Relaxed structures: Bi2FeAlO6

In Bi2FeAlO6, one Bi atom in 6 (site 2 of 2) was replaced by Cd, Sn or Pb. All runs used one cell of 30 atoms, in which the atoms and the lattice relaxed.

Sn substituting for Bi (site 2 of 2) in Bi2FeAlO6 (R3), 1 in 6, spin-polarized, relaxed in PBE (VASP):
30
Lattice="0 0 5.487 3.853 2.7811 2.7435 -8.1914 11.3488 0" pbc="T T T"
Al -2.321 3.215 0
Bi -4.135 5.729 0
Fe -6.319 8.755 0
Sn -8.09 11.209 0
O 0.976 1.488 1.13
O -2.238 4.875 1.101
O -2.319 7.789 1.558
O -6.921 10.31 1.568
O -4.682 11.926 2.325
O -4.483 6.228 2.388
Bi -0.171 2.944 2.743
Fe -2.336 5.943 2.743
Bi -4.161 8.472 2.743
Al -6.525 11.746 2.743
O -0.421 6.186 3.092
O -0.252 0.601 3.482
O 2.014 2.237 3.618
O -2.728 4.522 4.037
O -2.885 10.159 4.042
O 1.709 4.989 4.347
O -2.818 7.429 4.284
O -6.333 10.734 4.338
O -0.475 3.413 5.072
Fe 1.641 3.14 5.487
Bi -0.195 5.682 5.487
Al -2.477 8.845 5.487
Bi -4.29 11.356 5.487
O -4.433 9.042 5.83
O -2.404 10.506 6.589
O 1.125 4.568 7.042
